Relaxed structures: MgSc2Ga2

Films of MgSc2Ga2 with (100) faces were cut to different thicknesses. Each has the bulk's composition, and bare surfaces. The in-plane lattice was held at the bulk's, and all atoms relaxed.

MgSc2Ga2 (P4/mbm), relaxed in r2SCAN (VASP):
{"group": "P4/mbm", "cell": {"a": 7.19, "c": 3.848}, "sites": [["Ga", "4g", 0.1238, 0.3762, 0], ["Mg", "2a", 0, 0, 0], ["Sc", "4h", 0.1745, 0.6745, 0.5]]}

The (100) surface of MgSc2Ga2 (P4/mbm), 3.6 Å film, relaxed in r2SCAN (VASP):
5
Lattice="7.1897 0 0 0 3.8476 0 0 0 15.4985" pbc="T T F"
Sc 4.674 1.924 6.71
Ga 2.581 0 6.782
Mg 0 0 7.749
Ga 4.608 0 8.716
Sc 2.515 1.924 8.789

The (100) surface of MgSc2Ga2 (P4/mbm), 3.6 Å film, relaxed in PBEsol (VASP):
5
Lattice="7.1739 0 0 0 3.7692 0 0 0 15.4985" pbc="T T F"
Ga 2.571 0 6.743
Sc 4.687 1.885 6.741
Mg 0 0 7.749
Ga 4.602 0 8.756
Sc 2.487 1.885 8.758

The (100) surface of MgSc2Ga2 (P4/mbm), 7.2 Å film, relaxed in r2SCAN (VASP):
10
Lattice="7.1897 0 0 0 3.8476 0 0 0 19.0855" pbc="T T F"
Sc 4.702 1.924 6.605
Ga 2.704 0 6.681
Mg 0.061 0 7.733
Ga 4.549 0 8.637
Sc 2.363 1.924 8.923
Sc 5.958 1.924 10.162
Ga 0.954 0 10.448
Mg 3.656 0 11.352
Ga 6.299 0 12.404
Sc 1.107 1.924 12.48

The (100) surface of MgSc2Ga2 (P4/mbm), 7.2 Å film, relaxed in PBEsol (VASP):
10
Lattice="7.1739 0 0 0 3.7692 0 0 0 19.0855" pbc="T T F"
Sc 4.707 1.885 6.609
Ga 2.692 0 6.674
Mg 0.053 0 7.73
Ga 4.535 0 8.65
Sc 2.361 1.885 8.92
Sc 5.947 1.885 10.165
Ga 0.948 0 10.436
Mg 3.64 0 11.355
Ga 6.279 0 12.412
Sc 1.12 1.885 12.477

The (100) surface of MgSc2Ga2 (P4/mbm), 10.8 Å film, relaxed in r2SCAN (VASP):
15
Lattice="7.1897 0 0 0 3.8476 0 0 0 22.6724" pbc="T T F"
Sc 4.621 1.924 6.589
Ga 2.631 0 6.724
Mg 7.182 0 7.727
Ga 4.488 0 8.622
Sc 2.313 1.924 8.954
Sc 5.911 1.924 10.105
Ga 0.873 0 10.418
Mg 3.595 0 11.336
Ga 6.317 0 12.254
Sc 1.279 1.924 12.567
Sc 4.877 1.924 13.718
Ga 2.702 0 14.05
Mg 0.007 0 14.945
Ga 4.559 0 15.948
Sc 2.568 1.924 16.083

The (100) surface of MgSc2Ga2 (P4/mbm), 10.8 Å film, relaxed in PBEsol (VASP):
15
Lattice="7.1739 0 0 0 3.7692 0 0 0 22.6724" pbc="T T F"
Sc 4.647 1.885 6.595
Ga 2.638 0 6.725
Mg 7.172 0 7.729
Ga 4.484 0 8.639
Sc 2.319 1.885 8.959
Sc 5.908 1.885 10.111
Ga 0.878 0 10.417
Mg 3.587 0 11.336
Ga 6.296 0 12.255
Sc 1.266 1.885 12.561
Sc 4.855 1.885 13.713
Ga 2.69 0 14.034
Mg 0.002 0 14.944
Ga 4.536 0 15.948
Sc 2.527 1.885 16.078
